Y2GeBrCl (C2/m)

Y2GeBrCl was built from Y2GeCl2 (P-3m1) by replacing 50% of the Cl by Br in an ordered pattern.

We optimised the atoms and lattice with plane-wave r2SCAN+D3(BJ) in our DFT code, keeping the symmetry. We then ran the hybrid MN12-SX (VASP) on the result. For comparison we relaxed it with the hybrid HSE06+D3(BJ) (our DFT code) and rVV10 (our DFT code).

Computing times, on virtual CPUs of a shared AMD EPYC server
Method | k-points | One run
r2SCAN+D3(BJ) (our DFT code) | 8×8×8 | 1.9 min on 2 CPUs
rVV10 (our DFT code) | 8×8×8 | 82 s on 2 CPUs
OFR2 (VASP) | 8×8×8 | not given
HSE06+D3(BJ) (our DFT code) | 4×4×4 | 2.3 min on 2 CPUs
MN12-SX (VASP) | 4×4×4 | not given
One run is the wall time to compute the 10-atom cell from scratch, at fixed geometry with those k-points, plus any analysis of its bands, orbitals and charges, which differs between methods. Semilocal runs correct the energies, forces and stresses of HSE06+D3(BJ) (our DFT code) for a coarse k-mesh, and a single run's time leaves them out.

The formation energy's elemental references include the Br2 molecule. HSE06+D3(BJ) (our DFT code): In tests on layered crystals, this functional made a layer's own lattice about 1% too small, and put the layers about 3% too close. MN12-SX is a screened hybrid meta-GGA of the Minnesota family, fitted to molecules and solids. The HSE06+D3(BJ) k-mesh is coarse, which can put its gap about 0.05 eV off.

The crystal is monoclinic (C2/m). Its primitive cell in POSCAR format:
Y2GeBrCl
1.0
-4.0948 0 0
0 7.0796 -0.0562
2.0474 -3.4677 -9.5144
Br Cl Ge Y
2 2 2 4
Direct
0.6754 0.9988 0.3507
0.8246 0.5012 0.6493
0.1649 0.493 0.3299
0.3351 0.007 0.6701
0.001 0.0013 0.002
0.499 0.4987 0.998
0.9155 0.2492 0.831
0.417 0.7573 0.8341
0.083 0.7427 0.1659
0.5845 0.2508 0.169

Band gap (eV): r2SCAN+D3(BJ) gives 0.29, HSE06+D3(BJ) gives 0.38, rVV10 gives 0.06, MN12-SX gives 0.63
Formation energy (eV/atom): r2SCAN+D3(BJ) gives −1.904, HSE06+D3(BJ) gives −1.865, rVV10 gives −1.702
Volume per atom (Å³): r2SCAN+D3(BJ) gives 27.66, HSE06+D3(BJ) gives 26.59, rVV10 gives 27.96
Bulk modulus (GPa): rVV10 gives 31
Harmonic-mean hole mass (m_e): HSE06+D3(BJ) gives 0.54
Shear modulus (GPa): rVV10 gives 16

The r2SCAN+D3(BJ) gap is so narrow that the bands may be crossed or inverted. r2SCAN+D3(BJ)-ATM in our DFT code has no result, as its electronic state failed the program's own checks.

At 0 K, r2SCAN+D3(BJ) finds no imaginary vibration at the zone centre.